Trigonal Sn2Ga2Se5 from first principles

Sn2Ga2Se5 was derived from Ge2Ga2Te5 (P-3m1; itself made from Ge2Sb2Te5 by substitution) by replacing Te by Se, then replacing Ge by Sn.

VASP relaxed the cell in rev-vdW-DF2, with PBE PAW potentials (Ga_d, Se, Sn_d), a 500 eV cutoff, Gaussian smearing of 0.1 eV.

Computing times, on virtual CPUs of a shared server
Method | k-points | One run
rev-vdW-DF2 (VASP) | 9×9×2 | 3.3 min on 4 CPUs
One run is the wall time to compute the 9-atom cell from scratch, at fixed geometry with those k-points, plus any analysis of its bands, orbitals and charges, which differs between methods.

A machine-learned potential finds that this structure, once disturbed, distorts and gains at least 6 meV per atom. The density of states is a broadened average over interpolated bands, and can be 20% or more from the value at the Fermi level itself.

data_Sn2Ga2Se5
_symmetry_space_group_name_H-M 'P-3m1'
_symmetry_Int_Tables_number 164
_cell_length_a 3.924
_cell_length_b 3.924
_cell_length_c 16.32
_cell_angle_alpha 90
_cell_angle_beta 90
_cell_angle_gamma 120
loop_
_atom_site_label
_atom_site_fract_x
_atom_site_fract_y
_atom_site_fract_z
Ga1 0 0 0.3374
Sn1 0.6667 0.3333 0.1167
Se1 0 0 0
Se2 0.3333 0.6667 0.2284
Se3 0.6667 0.3333 0.4102

Property | rev-vdW-DF2
Formation energy (eV/atom) | −0.414
Volume per atom (Å³) | 24.18
Density of states at E_F (states/eV per atom) | 0.23

It has no band gap in rev-vdW-DF2.